Relaxed structures: CrWN2

In CrWN2, one N atom in 16 (site 2 of 2) was replaced by H or P. All runs used one cell of 32 atoms, in which the atoms and the lattice relaxed.

H substituting for N (site 2 of 2) in CrWN2 (Cm), 1 in 16, spin-polarized, relaxed in PBEsol:
32
Lattice="0 -3.2765 -5.2119 -5.7339 4.9058 0.0056 5.7339 4.9058 0.0056" pbc="T T T"
Cr -1.433 4.154 -5.155
Cr 2.976 1.594 -5.126
Cr 5.625 1.594 -5.126
H -1.433 5.717 -4.066
N 0.005 -1.641 -3.927
N -1.433 0.82 -3.94
N 1.439 0.829 -3.932
N -2.869 3.264 -3.945
N 0.002 3.264 -3.945
N 2.862 3.265 -3.921
N 1.428 5.735 -3.926
W -2.856 4.917 -2.656
W -0.011 4.917 -2.656
W -0.003 -0.002 -2.595
W 4.3 2.438 -2.635
W -4.307 2.452 -2.593
W -1.433 2.456 -2.613
W 1.44 2.452 -2.593
W 2.87 4.904 -2.589
N -1.433 0.801 -1.266
N 1.419 0.815 -1.262
N -2.857 3.254 -1.258
N -0.01 3.254 -1.258
N -1.433 5.714 -1.307
N 1.448 5.721 -1.256
N 2.881 3.268 -1.226
N -0.014 8.174 -1.22
Cr -1.433 2.414 0.001
Cr 1.427 2.479 0.003
Cr -2.924 4.896 -0.002
Cr 0.057 4.896 -0.002
Cr 1.44 7.385 0.008

H substituting for N (site 2 of 2) in CrWN2 (Cm), 1 in 16, spin-polarized, relaxed in r2SCAN:
32
Lattice="0 -3.3266 -5.2975 -5.8062 4.9695 0.0128 5.8062 4.9695 0.0128" pbc="T T T"
Cr -1.452 -0.856 -5.277
Cr 1.449 -0.846 -5.277
Cr 1.454 4.124 -5.264
Cr -1.452 4.176 -5.259
Cr 2.94 1.591 -5.186
Cr -0.037 6.56 -5.173
N 0.007 -1.66 -3.985
N -1.452 0.829 -3.975
N 1.445 0.832 -3.98
N -2.902 3.311 -3.981
N -0.002 3.311 -3.981
N 2.896 3.309 -3.972
N 1.458 5.802 -3.967
H -1.452 5.864 -4.036
W 4.355 2.462 -2.705
W -2.906 4.977 -2.676
W 0.003 4.977 -2.676
W -0.002 -0.001 -2.632
W -4.357 2.479 -2.641
W -1.452 2.481 -2.647
W 1.454 2.479 -2.641
W 2.905 4.969 -2.619
N -1.452 5.776 -1.364
N -1.452 0.799 -1.306
N 1.453 0.831 -1.305
N -2.891 3.286 -1.289
N -0.012 3.286 -1.289
N 2.903 3.303 -1.281
N 1.45 5.8 -1.292
N 0 8.272 -1.269
Cr -2.916 4.968 0.013
Cr 0.012 4.968 0.013

P substituting for N (site 2 of 2) in CrWN2 (Cm), 1 in 16, spin-polarized, relaxed in PBEsol:
32
Lattice="0 -3.3439 -5.3125 -5.7819 4.975 0.0258 5.7819 4.975 0.0258" pbc="T T T"
Cr -1.445 -0.821 -5.277
Cr 1.452 -0.831 -5.268
Cr -5.401 1.852 -5.173
Cr 2.51 1.852 -5.173
Cr 1.439 4.144 -5.242
P -1.445 5.82 -4.36
N 0.002 -1.613 -3.958
N 1.367 0.783 -3.972
N -2.904 3.257 -3.969
N 0.013 3.257 -3.969
N -1.445 0.8 -3.93
N 2.889 3.362 -3.932
N 1.524 5.758 -3.946
W -2.921 4.931 -2.654
W 0.03 4.931 -2.654
W -0.006 -0.003 -2.584
W -4.337 2.476 -2.633
W -1.445 2.477 -2.628
W 1.446 2.476 -2.633
W 4.336 2.514 -2.612
W 2.897 4.972 -2.558
N 1.489 0.827 -1.339
N -1.445 0.9 -1.301
N -2.892 3.294 -1.277
N 0.001 3.294 -1.277
N 2.842 3.259 -1.294
N -1.445 5.707 -1.349
N 1.402 5.802 -1.314
N 0.049 8.234 -1.268
Cr -2.821 4.942 0.023
Cr -0.07 4.942 0.023
Cr -1.445 7.102 0.027
